Relaxed structures: CoPtNi

The amount of Cu in CoPtNi was varied, by putting it in place of one Ni atom in cells of 27 and 12 atoms. In each cell the atoms and the lattice relaxed.

Cu substituting for Ni in CoPtNi (P3m1), 11.1% Cu, spin-polarized, relaxed in PBEsol (VASP):
{"group": "R3m", "cell": {"a": 7.862, "c": 18.648}, "sites": [["Co", "9b", 0.1069, 0.5534, 0.2264], ["Co", "9b", 0.1108, 0.5554, 0.5604], ["Co", "9b", 0.1111, 0.5555, 0.8938], ["Cu", "3a", 0, 0, 0.6623], ["Ni", "3a", 0, 0, 0.3281], ["Ni", "3a", 0, 0, 0.9947], ["Ni", "18c", 0.0017, 0.3333, 0.9948], ["Pt", "9b", 0.222, 0.4439, 0.4452], ["Pt", "9b", 0.2221, 0.1111, 0.4449], ["Pt", "9b", 0.2222, 0.4444, 0.7781]]}

Cu substituting for Ni in CoPtNi (P3m1), 25% Cu, spin-polarized, relaxed in PBEsol (VASP):
{"group": "P3m1", "cell": {"a": 5.248, "c": 6.221}, "sites": [["Co", "1c", "2/3", "1/3", 0.6516], ["Co", "3d", 0.1694, 0.3387, 0.6543], ["Cu", "1a", 0, 0, 0.3463], ["Ni", "3d", 0, 0.5, 0.349], ["Pt", "1b", "1/3", "2/3", 0.9992], ["Pt", "3d", 0.3341, 0.167, 0.9978]]}
